Relaxed structures: CsHgBrI2

Films of CsHgBrI2 with (010) faces were cut to different thicknesses. Each has the bulk's composition, and bare surfaces. Indices refer to the conventional cell of the ordered crystal (P21/m). The in-plane lattice was held at the bulk's, and all atoms relaxed.

The (010) surface of CsHgBrI2 (P21/m), 6.7 Å film, relaxed in r2SCAN:
10
Lattice="8.5539 -0.1187 0 -2.2824 7.9876 0 0 0 16.3512" pbc="T T F"
I -0.433 7.402 6.068
Br 2.173 3.488 6.29
I 6.318 2.906 6.518
Hg -0.008 4.8 6.764
Cs 4.287 6.334 6.967
Cs 1.985 1.535 9.384
Hg 6.28 3.068 9.587
I -0.047 4.963 9.833
Br 4.099 4.381 10.061
I 6.704 0.467 10.283

The (010) surface of CsHgBrI2 (P21/m), 6.7 Å film, relaxed in PBEsol:
10
Lattice="8.484 -0.0058 0 -2.1605 7.832 0 0 0 16.3512" pbc="T T F"
I -0.457 7.336 6.079
Br 2.245 3.514 6.298
I 6.38 2.953 6.538
Hg 0.079 4.793 6.847
Cs 4.395 6.238 7.051
Cs 1.929 1.589 9.301
Hg 6.245 3.033 9.504
I -0.056 4.873 9.813
Br 4.078 4.312 10.054
I 6.781 0.49 10.272

The (010) surface of CsHgBrI2 (P21/m), 6.7 Å film, relaxed in HSE06:
10
Lattice="9.222 0.0446 0 -2.3075 8.0272 0 0 0 16.3512" pbc="T T F"
I -0.777 7.519 6.034
Br 2.259 3.953 6.309
I 7.114 3.086 6.52
Hg -0.032 5.03 6.827
Cs 4.878 6.311 7.145
Cs 2.036 1.761 9.206
Hg 6.946 3.042 9.524
I -0.199 4.986 9.831
Br 4.655 4.119 10.042
I 7.691 0.553 10.317

The (010) surface of CsHgBrI2 (P21/m), 10.1 Å film, relaxed in r2SCAN:
15
Lattice="8.5539 -0.1187 0 -2.2824 7.9876 0 0 0 19.7024" pbc="T T F"
I 0.067 7.345 6.232
I 6.26 3.036 6.356
Br 2.225 3.284 6.445
Cs 4.138 6.359 6.537
Hg 0.016 4.638 6.562
I 6.261 0.463 9.851
Cs 2.176 1.514 9.851
Hg 6.225 3.185 9.851
Br 4.098 4.68 9.851
I -0.017 4.861 9.851
Hg 0.016 4.638 13.14
Cs 4.138 6.359 13.166
I 6.26 3.036 13.347
Br 2.225 3.284 13.258
I 0.067 7.345 13.47

The (010) surface of CsHgBrI2 (P21/m), 13.4 Å film, relaxed in r2SCAN:
20
Lattice="8.5539 -0.1187 0 -2.2824 7.9876 0 0 0 23.0536" pbc="T T F"
I -0.189 7.476 6.167
I 6.368 3.071 6.312
Br 2.272 3.43 6.308
Cs 4.285 6.436 6.597
Hg 0.128 4.819 6.661
Hg 6.221 3.185 9.402
Cs 2.155 1.572 9.688
Br 4.113 4.674 9.844
I -0.025 4.847 9.77
I 6.153 0.485 9.874
Br 2.159 3.195 13.21
I 0.119 7.384 13.179
I 6.296 3.022 13.283
Cs 4.117 6.297 13.366
Hg 0.05 4.684 13.651
Hg 6.143 3.05 16.392
Cs 1.987 1.433 16.456
Br 4 4.439 16.745
I -0.096 4.798 16.741
I 6.461 0.393 16.887

The (010) surface of CsHgBrI2 (P21/m), 13.4 Å film, relaxed in PBEsol:
20
Lattice="8.484 -0.0058 0 -2.1605 7.832 0 0 0 23.0536" pbc="T T F"
I -0.195 7.402 6.308
I 6.418 3.127 6.426
Br 2.366 3.438 6.403
Cs 4.383 6.38 6.734
Hg 0.231 4.783 6.854
Hg 6.17 3.204 9.4
Cs 2.227 1.609 9.702
I 6.045 0.532 9.939
I -0.006 4.718 9.852
Br 4.081 4.691 9.896
I 0.278 7.294 13.115
Br 2.242 3.135 13.157
I 6.329 3.108 13.202
Cs 4.097 6.217 13.352
Hg 0.154 4.622 13.653
Hg 6.093 3.043 16.2
Cs 1.941 1.446 16.319
I -0.095 4.699 16.628
I 6.518 0.425 16.745
Br 3.957 4.389 16.651

The (010) surface of CsHgBrI2 (P21/m), 16.8 Å film, relaxed in r2SCAN:
25
Lattice="8.5539 -0.1187 0 -2.2824 7.9876 0 0 0 26.4049" pbc="T T F"
I 0.015 7.38 6.116
I 6.3 3.053 6.272
Br 2.245 3.3 6.289
Hg 0.072 4.688 6.519
Cs 4.156 6.374 6.479
Hg 6.219 3.167 9.539
Cs 2.164 1.51 9.683
I -0.015 4.828 9.734
I 6.232 0.446 9.773
Br 4.087 4.651 9.76
I 6.23 3.034 13.202
Br 2.145 3.2 13.202
Hg -0.031 4.653 13.202
Cs 4.105 6.304 13.202
I 0.112 7.386 13.202
I 6.232 0.446 16.632
Br 4.087 4.651 16.645
Cs 2.164 1.51 16.722
I -0.015 4.828 16.671
Hg 6.219 3.167 16.866
Hg 0.072 4.688 19.885
Cs 4.156 6.374 19.926
I 6.3 3.053 20.132
Br 2.245 3.3 20.116
I 0.015 7.38 20.289

The (010) surface of CsHgBrI2 (P21/m), 16.8 Å film, relaxed in PBEsol:
25
Lattice="8.484 -0.0058 0 -2.1605 7.832 0 0 0 26.4049" pbc="T T F"
I 0.226 7.303 6.318
Br 2.332 3.211 6.445
I 6.322 3.19 6.458
Cs 4.069 6.307 6.647
Hg 0.202 4.63 6.77
Hg 6.145 3.209 9.572
Cs 2.229 1.52 9.782
I 6.102 0.505 9.859
I 0.006 4.693 9.852
Br 4.017 4.676 9.856
Br 2.257 3.113 13.202
I 6.25 3.09 13.202
Hg 0.072 4.538 13.202
Cs 4.102 6.234 13.202
I 0.268 7.259 13.202
I 6.102 0.505 16.546
Br 4.017 4.676 16.549
Cs 2.229 1.52 16.623
I 0.006 4.693 16.553
Hg 6.145 3.209 16.833
Hg 0.202 4.63 19.635
Cs 4.069 6.307 19.758
I 6.322 3.19 19.946
Br 2.332 3.211 19.96
I 0.226 7.303 20.086

The (010) surface of CsHgBrI2 (P21/m), 16.8 Å film, relaxed in HSE06:
25
Lattice="9.222 0.0446 0 -2.3075 8.0272 0 0 0 26.4049" pbc="T T F"
I 6.98 3.478 6.215
I 0.43 7.454 6.153
Br 2.324 3.353 6.304
Hg 0.164 4.778 6.513
Cs 4.259 6.374 6.528
Hg 6.796 3.32 9.416
I 6.501 0.623 9.709
Cs 2.566 1.67 9.706
I -0.073 4.695 9.704
Br 4.608 4.73 9.754
Br 2.31 3.28 13.202
I 6.996 3.318 13.202
Hg 0.084 4.685 13.202
Cs 4.401 6.292 13.202
I 0.517 7.38 13.202
I 6.501 0.623 16.696
Cs 2.566 1.67 16.699
I -0.073 4.695 16.7
Br 4.608 4.73 16.651
Hg 6.796 3.32 16.989
Hg 0.164 4.778 19.892
Cs 4.259 6.374 19.877
Br 2.324 3.353 20.101
I 6.98 3.478 20.19
I 0.43 7.454 20.252
